Relaxed structures: ScGe

Films of ScGe with (001) faces were cut to different thicknesses. Each has the bulk's composition, and bare surfaces. The in-plane lattice was held at the bulk's, and all atoms relaxed.

The (001) surface of ScGe (Cmcm), 5.6 Å film, relaxed in PBEsol (GPAW):
6
Lattice="5.3834 0.0032 0 -1.4663 3.6897 0 0 0 16.7371" pbc="T T F"
Ge 3.95 1.569 6.366
Sc 1.193 0.473 6.483
Ge 0.02 2.143 8.369
Sc 2.611 3.173 8.369
Sc 1.193 0.473 10.254
Ge 3.95 1.569 10.371

The (001) surface of ScGe (Cmcm), 9.3 Å film, relaxed in PBEsol (GPAW):
10
Lattice="5.3834 0.0032 0 -1.4663 3.6897 0 0 0 20.4742" pbc="T T F"
Ge 4.003 1.59 6.328
Sc 1.251 0.496 6.525
Ge 0.031 2.147 8.337
Sc 2.613 3.173 8.321
Sc 1.225 0.486 10.237
Ge 3.732 1.482 10.237
Ge 0.031 2.147 12.138
Sc 2.613 3.173 12.153
Sc 1.251 0.496 13.949
Ge 4.003 1.59 14.146

The (001) surface of ScGe (Cmcm), 16.8 Å film, relaxed in PBEsol (GPAW):
18
Lattice="5.3834 0.0032 0 -1.4663 3.6897 0 0 0 27.9483" pbc="T T F"
Ge 4.026 1.598 6.319
Sc 1.292 0.511 6.53
Ge 0.059 2.157 8.325
Sc 2.643 3.184 8.309
Sc 1.236 0.489 10.225
Ge 3.759 1.492 10.216
Ge 0.07 2.162 12.096
Sc 2.613 3.172 12.081
Sc 1.236 0.489 13.974
Ge 3.8 1.508 13.974
Ge 0.07 2.162 15.852
Sc 2.613 3.172 15.868
Sc 1.236 0.489 17.723
Ge 3.759 1.492 17.733
Ge 0.059 2.157 19.623
Sc 2.643 3.184 19.64
Sc 1.292 0.511 21.418
Ge 4.026 1.597 21.629
